Relaxed structures: PbRuO3Se

In PbRuO3Se, every Ru atom was replaced by Mo or Ta. Each began in the structure of PbRuO3Se, and the atoms and the lattice relaxed within its symmetry.

PbTaO3Se (Amm2), held on the lattice of PbRuO3Se, relaxed in PBEsol (VASP):
{"group": "Amm2", "cell": {"a": 3.371, "b": 6.487, "c": 8.557}, "sites": [["O", "2b", 0.5, 0, 0.8511], ["O", "4d", 0, 0.2052, 0.4603], ["Pb", "2b", 0.5, 0, 0.556], ["Se", "2b", 0.5, 0, 0.2048], ["Ta", "2a", 0, 0, 0.9676]]}
